Relaxed structures: B3P2Sb

A uniaxial stress strained B3P2Sb along [100]. Positive strain is tensile. Indices refer to the conventional cell of the ordered crystal (Imm2). The atoms and the rest of the lattice relaxed, so that the only stress is the imposed one.

B3P2Sb (Imm2), +1.2% uniaxial strain along [100], relaxed in PBEsol (Quantum ESPRESSO):
{"group": "Imm2", "cell": {"a": 3.388, "b": 10.054, "c": 4.748}, "sites": [["B", "2a", 0, 0, 0.9506], ["B", "4d", 0, 0.3168, 0.0239], ["P", "4d", 0, 0.1698, 0.7522], ["Sb", "2b", 0, 0.5, 0.7472]]}

B3P2Sb (Imm2), +1.2% uniaxial strain along [100], relaxed in r2SCAN (VASP):
{"group": "Imm2", "cell": {"a": 3.401, "b": 10.093, "c": 4.769}, "sites": [["B", "2a", 0, 0, 0.9504], ["B", "4d", 0, 0.3166, 0.0237], ["P", "4d", 0, 0.1697, 0.7528], ["Sb", "2b", 0, 0.5, 0.7467]]}

B3P2Sb (Imm2), +2.4% uniaxial strain along [100], relaxed in PBEsol (Quantum ESPRESSO):
{"group": "Imm2", "cell": {"a": 3.428, "b": 10.053, "c": 4.733}, "sites": [["B", "2a", 0, 0, 0.9515], ["B", "4d", 0, 0.3169, 0.0242], ["P", "4d", 0, 0.1699, 0.7519], ["Sb", "2b", 0, 0.5, 0.7463]]}

B3P2Sb (Imm2), +2.4% uniaxial strain along [100], relaxed in r2SCAN (VASP):
{"group": "Imm2", "cell": {"a": 3.442, "b": 10.092, "c": 4.756}, "sites": [["B", "2a", 0, 0, 0.9513], ["B", "4d", 0, 0.3167, 0.0239], ["P", "4d", 0, 0.1698, 0.7525], ["Sb", "2b", 0, 0.5, 0.7458]]}

B3P2Sb (Imm2), +3.6% uniaxial strain along [100], relaxed in PBEsol (Quantum ESPRESSO):
{"group": "Imm2", "cell": {"a": 3.469, "b": 10.052, "c": 4.718}, "sites": [["B", "2a", 0, 0, 0.9525], ["B", "4d", 0, 0.317, 0.0245], ["P", "4d", 0, 0.1699, 0.7516], ["Sb", "2b", 0, 0.5, 0.7453]]}

B3P2Sb (Imm2), +3.6% uniaxial strain along [100], relaxed in r2SCAN (VASP):
{"group": "Imm2", "cell": {"a": 3.482, "b": 10.091, "c": 4.743}, "sites": [["B", "2a", 0, 0, 0.9523], ["B", "4d", 0, 0.3168, 0.0241], ["P", "4d", 0, 0.1698, 0.7523], ["Sb", "2b", 0, 0.5, 0.745]]}

B3P2Sb (Imm2), +3.6% uniaxial strain along [100], other dimensions held, relaxed in PBEsol (Quantum ESPRESSO):
{"group": "Imm2", "cell": {"a": 3.469, "b": 10.056, "c": 4.762}, "sites": [["B", "2a", 0, 0, 0.0474], ["B", "4d", 0, 0.317, 0.9757], ["P", "4d", 0, 0.1699, 0.2482], ["Sb", "2b", 0, 0.5, 0.2548]]}

B3P2Sb (Imm2), +3.6% uniaxial strain along [100], other dimensions held, relaxed in r2SCAN (VASP):
{"group": "Imm2", "cell": {"a": 3.482, "b": 10.093, "c": 4.781}, "sites": [["B", "2a", 0, 0, 0.0476], ["B", "4d", 0, 0.3168, 0.9761], ["P", "4d", 0, 0.1698, 0.2475], ["Sb", "2b", 0, 0.5, 0.2551]]}
